Relaxed structures: AgAuGa2Se4

In AgAuGa2Se4, one Ga atom in 10 (site 1 of 2) was replaced by Si, Cd or Sn. All runs used one cell of 40 atoms, in which the atoms and the lattice relaxed.

AgAuGa2Se4 (I-4), relaxed in r2SCAN+rVV10 (our DFT code):
{"group": "I-4", "cell": {"a": 5.934, "c": 11.04}, "sites": [["Ag", "2a", 0, 0, 0], ["Au", "2c", 0, 0.5, 0.25], ["Ga", "2b", 0, 0, 0.5], ["Ga", "2d", 0, 0.5, 0.75], ["Se", "8g", 0.2223, 0.2484, 0.6258]]}

Si substituting for Ga (site 1 of 2) in AgAuGa2Se4 (I-4), 1 in 10, relaxed in r2SCAN (our DFT code):
{"group": "I-4", "cell": {"a": 13.406, "c": 11.096}, "sites": [["Ag", "2a", 0, 0, 0], ["Ag", "8g", 0.1045, 0.704, 0.5136], ["Au", "2d", 0, 0.5, 0.75], ["Au", "8g", 0.105, 0.24, 0.2292], ["Ga", "2c", 0, 0.5, 0.25], ["Ga", "8g", 0.0928, 0.7002, 0.0015], ["Ga", "8g", 0.1005, 0.1924, 0.745], ["Se", "8g", 0.0422, 0.8685, 0.6245], ["Se", "8g", 0.0449, 0.3346, 0.8655], ["Se", "8g", 0.0494, 0.3655, 0.3846], ["Se", "8g", 0.0537, 0.8417, 0.1297], ["Se", "8g", 0.2338, 0.2575, 0.6177], ["Si", "2b", 0, 0, 0.5]]}

Si substituting for Ga (site 1 of 2) in AgAuGa2Se4 (I-4), 1 in 10, relaxed in PBEsol (our DFT code):
{"group": "I-4", "cell": {"a": 13.162, "c": 11.217}, "sites": [["Ag", "2a", 0, 0, 0], ["Ag", "8g", 0.1037, 0.7022, 0.5021], ["Au", "2d", 0, 0.5, 0.75], ["Au", "8g", 0.1, 0.2051, 0.2543], ["Ga", "2c", 0, 0.5, 0.25], ["Ga", "8g", 0.0972, 0.7003, 0.9998], ["Ga", "8g", 0.1031, 0.1982, 0.7495], ["Se", "8g", 0.0404, 0.8614, 0.6213], ["Se", "8g", 0.0463, 0.3404, 0.8714], ["Se", "8g", 0.0526, 0.3602, 0.3793], ["Se", "8g", 0.056, 0.8448, 0.1267], ["Se", "8g", 0.2424, 0.743, 0.8737], ["Si", "2b", 0, 0, 0.5]]}

Si substituting for Ga (site 1 of 2) in AgAuGa2Se4 (I-4), 1 in 10, relaxed in SG4 (VASP):
{"group": "I-4", "cell": {"a": 13.167, "c": 11.17}, "sites": [["Ag", "2a", 0, 0, 0], ["Ag", "8g", 0.1046, 0.7029, 0.5032], ["Au", "2d", 0, 0.5, 0.75], ["Au", "8g", 0.1003, 0.2063, 0.2559], ["Ga", "2c", 0, 0.5, 0.25], ["Ga", "8g", 0.0967, 0.7005, 0.9998], ["Ga", "8g", 0.1035, 0.1979, 0.7493], ["Se", "8g", 0.0402, 0.862, 0.6216], ["Se", "8g", 0.0463, 0.3401, 0.8707], ["Se", "8g", 0.0521, 0.3608, 0.3805], ["Se", "8g", 0.0554, 0.8445, 0.1272], ["Se", "8g", 0.2419, 0.7431, 0.8736], ["Si", "2b", 0, 0, 0.5]]}

Si substituting for Ga (site 1 of 2) in AgAuGa2Se4 (I-4), 1 in 10, relaxed in r2SCAN+rVV10 (our DFT code):
{"group": "I-4", "cell": {"a": 13.334, "c": 11.013}, "sites": [["Ag", "2a", 0, 0, 0], ["Ag", "8g", 0.105, 0.7049, 0.515], ["Au", "2d", 0, 0.5, 0.75], ["Au", "8g", 0.1064, 0.2395, 0.2309], ["Ga", "2c", 0, 0.5, 0.25], ["Ga", "8g", 0.0926, 0.7, 0.0022], ["Ga", "8g", 0.0996, 0.192, 0.7451], ["Se", "8g", 0.0444, 0.8693, 0.6262], ["Se", "8g", 0.0451, 0.3348, 0.8656], ["Se", "8g", 0.0482, 0.3651, 0.3856], ["Se", "8g", 0.0531, 0.8418, 0.1301], ["Se", "8g", 0.233, 0.2575, 0.6172], ["Si", "2b", 0, 0, 0.5]]}

Si substituting for Ga (site 1 of 2) in AgAuGa2Se4 (I-4), 1 in 10, relaxed in HSE06 (our DFT code):
{"group": "I-4", "cell": {"a": 13.409, "c": 11.177}, "sites": [["Ag", "2a", 0, 0, 0], ["Ag", "8g", 0.1033, 0.7034, 0.5097], ["Au", "2d", 0, 0.5, 0.75], ["Au", "8g", 0.1003, 0.2305, 0.2322], ["Ga", "2c", 0, 0.5, 0.25], ["Ga", "8g", 0.0947, 0.7004, 0], ["Ga", "8g", 0.1008, 0.1943, 0.7455], ["Se", "8g", 0.0408, 0.8679, 0.6232], ["Se", "8g", 0.0445, 0.3354, 0.8671], ["Se", "8g", 0.052, 0.3651, 0.3823], ["Se", "8g", 0.0566, 0.8423, 0.1279], ["Se", "8g", 0.2361, 0.2576, 0.6211], ["Si", "2b", 0, 0, 0.5]]}

Cd substituting for Ga (site 1 of 2) in AgAuGa2Se4 (I-4), 1 in 10, relaxed in r2SCAN (our DFT code):
{"group": "I-4", "cell": {"a": 13.324, "c": 11.235}, "sites": [["Ag", "2a", 0, 0, 0], ["Ag", "8g", 0.0918, 0.701, 0.4935], ["Au", "2d", 0, 0.5, 0.75], ["Au", "8g", 0.1028, 0.1894, 0.2164], ["Cd", "2b", 0, 0, 0.5], ["Ga", "2c", 0, 0.5, 0.25], ["Ga", "8g", 0.0946, 0.2066, 0.7543], ["Ga", "8g", 0.1017, 0.695, 0.0035], ["Se", "8g", 0.0443, 0.3448, 0.8828], ["Se", "8g", 0.0448, 0.8469, 0.6381], ["Se", "8g", 0.0593, 0.356, 0.3627], ["Se", "8g", 0.0671, 0.8442, 0.1226], ["Se", "8g", 0.2325, 0.2536, 0.6214]]}

Cd substituting for Ga (site 1 of 2) in AgAuGa2Se4 (I-4), 1 in 10, relaxed in PBEsol (our DFT code):
{"group": "I-4", "cell": {"a": 13.152, "c": 11.291}, "sites": [["Ag", "2a", 0, 0, 0], ["Ag", "8g", 0.0948, 0.7006, 0.4979], ["Au", "2d", 0, 0.5, 0.75], ["Au", "8g", 0.1017, 0.2005, 0.2357], ["Cd", "2b", 0, 0, 0.5], ["Ga", "2c", 0, 0.5, 0.25], ["Ga", "8g", 0.0953, 0.2041, 0.7537], ["Ga", "8g", 0.1023, 0.6986, 0.0014], ["Se", "8g", 0.0446, 0.3456, 0.8804], ["Se", "8g", 0.0471, 0.8473, 0.6368], ["Se", "8g", 0.0563, 0.3557, 0.3686], ["Se", "8g", 0.0612, 0.8455, 0.1242], ["Se", "8g", 0.2365, 0.2512, 0.6229]]}

Cd substituting for Ga (site 1 of 2) in AgAuGa2Se4 (I-4), 1 in 10, relaxed in SG4 (VASP):
{"group": "I-4", "cell": {"a": 13.149, "c": 11.253}, "sites": [["Ag", "2a", 0, 0, 0], ["Ag", "8g", 0.0926, 0.7007, 0.4976], ["Au", "2d", 0, 0.5, 0.75], ["Au", "8g", 0.1023, 0.1999, 0.2296], ["Cd", "2b", 0, 0, 0.5], ["Ga", "2c", 0, 0.5, 0.25], ["Ga", "8g", 0.0944, 0.2047, 0.7539], ["Ga", "8g", 0.1024, 0.6978, 0.0018], ["Se", "8g", 0.0446, 0.3459, 0.8813], ["Se", "8g", 0.0482, 0.8475, 0.6383], ["Se", "8g", 0.0573, 0.355, 0.3663], ["Se", "8g", 0.0624, 0.8455, 0.1235], ["Se", "8g", 0.235, 0.2504, 0.6215]]}

Cd substituting for Ga (site 1 of 2) in AgAuGa2Se4 (I-4), 1 in 10, relaxed in r2SCAN+rVV10 (our DFT code):
{"group": "I-4", "cell": {"a": 13.254, "c": 11.163}, "sites": [["Ag", "2a", 0, 0, 0], ["Ag", "8g", 0.0918, 0.7018, 0.4939], ["Au", "2d", 0, 0.5, 0.75], ["Au", "8g", 0.1023, 0.1934, 0.2181], ["Cd", "2b", 0, 0, 0.5], ["Ga", "2c", 0, 0.5, 0.25], ["Ga", "8g", 0.0938, 0.2065, 0.7545], ["Ga", "8g", 0.102, 0.6955, 0.0032], ["Se", "8g", 0.0445, 0.3452, 0.8834], ["Se", "8g", 0.0462, 0.8475, 0.6389], ["Se", "8g", 0.059, 0.3556, 0.3629], ["Se", "8g", 0.0669, 0.8445, 0.1224], ["Se", "8g", 0.232, 0.2528, 0.6215]]}

Cd substituting for Ga (site 1 of 2) in AgAuGa2Se4 (I-4), 1 in 10, relaxed in HSE06 (our DFT code):
{"group": "I-4", "cell": {"a": 13.349, "c": 11.268}, "sites": [["Ag", "2a", 0, 0, 0], ["Ag", "8g", 0.0952, 0.7017, 0.4968], ["Au", "2d", 0, 0.5, 0.75], ["Au", "8g", 0.1016, 0.1986, 0.235], ["Cd", "2b", 0, 0, 0.5], ["Ga", "2c", 0, 0.5, 0.25], ["Ga", "8g", 0.0955, 0.2051, 0.7548], ["Ga", "8g", 0.1018, 0.6981, 0.0019], ["Se", "8g", 0.0433, 0.3436, 0.8813], ["Se", "8g", 0.044, 0.8478, 0.6384], ["Se", "8g", 0.0579, 0.3582, 0.3677], ["Se", "8g", 0.0644, 0.8435, 0.1246], ["Se", "8g", 0.2339, 0.2543, 0.6241]]}

Sn substituting for Ga (site 1 of 2) in AgAuGa2Se4 (I-4), 1 in 10, relaxed in r2SCAN (our DFT code):
{"group": "I-4", "cell": {"a": 13.336, "c": 11.311}, "sites": [["Ag", "2a", 0, 0, 0], ["Ag", "8g", 0.0958, 0.7029, 0.4922], ["Au", "2d", 0, 0.5, 0.75], ["Au", "8g", 0.0953, 0.1995, 0.2346], ["Ga", "2c", 0, 0.5, 0.25], ["Ga", "8g", 0.0993, 0.2079, 0.7579], ["Ga", "8g", 0.1017, 0.697, 0.0007], ["Se", "8g", 0.0441, 0.8441, 0.6424], ["Se", "8g", 0.0448, 0.3455, 0.8829], ["Se", "8g", 0.0582, 0.3588, 0.3678], ["Se", "8g", 0.0664, 0.8441, 0.1214], ["Se", "8g", 0.2352, 0.2556, 0.6256], ["Sn", "2b", 0, 0, 0.5]]}

Sn substituting for Ga (site 1 of 2) in AgAuGa2Se4 (I-4), 1 in 10, relaxed in PBEsol (our DFT code):
{"group": "I-4", "cell": {"a": 13.169, "c": 11.364}, "sites": [["Ag", "2a", 0, 0, 0], ["Ag", "8g", 0.0962, 0.7021, 0.494], ["Au", "2d", 0, 0.5, 0.75], ["Au", "8g", 0.0971, 0.2008, 0.239], ["Ga", "2c", 0, 0.5, 0.25], ["Ga", "8g", 0.1, 0.2068, 0.7575], ["Ga", "8g", 0.1015, 0.6979, 0.0005], ["Se", "8g", 0.0458, 0.3471, 0.8817], ["Se", "8g", 0.046, 0.8429, 0.6412], ["Se", "8g", 0.0566, 0.357, 0.3693], ["Se", "8g", 0.0625, 0.8454, 0.1222], ["Se", "8g", 0.2381, 0.2536, 0.6249], ["Sn", "2b", 0, 0, 0.5]]}

Sn substituting for Ga (site 1 of 2) in AgAuGa2Se4 (I-4), 1 in 10, relaxed in SG4 (VASP):
{"group": "I-4", "cell": {"a": 13.17, "c": 11.325}, "sites": [["Ag", "2a", 0, 0, 0], ["Ag", "8g", 0.0959, 0.7023, 0.4914], ["Au", "2d", 0, 0.5, 0.75], ["Au", "8g", 0.0958, 0.1985, 0.2385], ["Ga", "2c", 0, 0.5, 0.25], ["Ga", "8g", 0.1001, 0.2078, 0.7578], ["Ga", "8g", 0.1016, 0.6976, 0.0004], ["Se", "8g", 0.0454, 0.8423, 0.6407], ["Se", "8g", 0.0461, 0.3477, 0.8826], ["Se", "8g", 0.0576, 0.3566, 0.3678], ["Se", "8g", 0.0636, 0.8455, 0.1218], ["Se", "8g", 0.2384, 0.2545, 0.6258], ["Sn", "2b", 0, 0, 0.5]]}

Sn substituting for Ga (site 1 of 2) in AgAuGa2Se4 (I-4), 1 in 10, relaxed in r2SCAN+rVV10 (our DFT code):
{"group": "I-4", "cell": {"a": 13.269, "c": 11.243}, "sites": [["Ag", "2a", 0, 0, 0], ["Ag", "8g", 0.0951, 0.7025, 0.4881], ["Au", "2d", 0, 0.5, 0.75], ["Au", "8g", 0.0941, 0.1938, 0.2324], ["Ga", "2c", 0, 0.5, 0.25], ["Ga", "8g", 0.0994, 0.2093, 0.7584], ["Ga", "8g", 0.102, 0.6961, 0.001], ["Se", "8g", 0.0436, 0.8422, 0.6409], ["Se", "8g", 0.0455, 0.3467, 0.8845], ["Se", "8g", 0.0595, 0.3574, 0.365], ["Se", "8g", 0.0677, 0.8447, 0.1203], ["Se", "8g", 0.2359, 0.2561, 0.6263], ["Sn", "2b", 0, 0, 0.5]]}

Sn substituting for Ga (site 1 of 2) in AgAuGa2Se4 (I-4), 1 in 10, relaxed in HSE06 (our DFT code):
{"group": "I-4", "cell": {"a": 13.364, "c": 11.352}, "sites": [["Ag", "2a", 0, 0, 0], ["Ag", "8g", 0.097, 0.7025, 0.4945], ["Au", "2d", 0, 0.5, 0.75], ["Au", "8g", 0.0967, 0.2015, 0.2392], ["Ga", "2c", 0, 0.5, 0.25], ["Ga", "8g", 0.0999, 0.2068, 0.7577], ["Ga", "8g", 0.1015, 0.6977, 0.0007], ["Se", "8g", 0.0431, 0.8458, 0.6417], ["Se", "8g", 0.0439, 0.3444, 0.8814], ["Se", "8g", 0.0576, 0.3599, 0.3695], ["Se", "8g", 0.0652, 0.8433, 0.1228], ["Se", "8g", 0.2353, 0.256, 0.6257], ["Sn", "2b", 0, 0, 0.5]]}
